Relaxed structures: Ti4Cr2CN

One point defect at a time was put into Ti4Cr2CN: C vacancy; N vacancy. The perfect cell has 32 atoms. Its lattice was held, and the atoms relaxed.

Ti4Cr2CN (P-3m1), spin-polarized, relaxed in PBE (VASP):
{"group": "P-3m1", "cell": {"a": 2.96, "c": 13.539}, "sites": [["C", "1a", 0, 0, 0], ["Cr", "2d", "1/3", "2/3", 0.2526], ["N", "1b", 0, 0, 0.5], ["Ti", "2d", "1/3", "2/3", 0.5898], ["Ti", "2d", "1/3", "2/3", 0.9095]]}

A neutral C vacancy in Ti4Cr2CN (P-3m1), 32-atom cell, spin-polarized, relaxed in PBE (VASP):
{"group": "P-3m1", "cell": {"a": 5.92, "c": 13.539}, "sites": [["C", "3e", 0, 0.5, 0], ["Cr", "2d", "1/3", "2/3", 0.2497], ["Cr", "6i", 0.168, 0.336, 0.7485], ["N", "1b", 0, 0, 0.5], ["N", "3f", 0, 0.5, 0.5], ["Ti", "2d", "1/3", "2/3", 0.5896], ["Ti", "2d", "1/3", "2/3", 0.9114], ["Ti", "6i", 0.1667, 0.3333, 0.41], ["Ti", "6i", 0.1706, 0.3412, 0.0951]]}

A neutral N vacancy in Ti4Cr2CN (P-3m1), 32-atom cell, spin-polarized, relaxed in PBE (VASP):
{"group": "P-3m1", "cell": {"a": 5.92, "c": 13.539}, "sites": [["C", "1a", 0, 0, 0], ["C", "3e", 0, 0.5, 0], ["Cr", "2d", "1/3", "2/3", 0.2555], ["Cr", "6i", 0.1698, 0.3395, 0.7466], ["N", "3f", 0, 0.5, 0.5], ["Ti", "2d", "1/3", "2/3", 0.5857], ["Ti", "2d", "1/3", "2/3", 0.91], ["Ti", "6i", 0.1666, 0.3331, 0.0908], ["Ti", "6i", 0.1703, 0.3406, 0.4068]]}
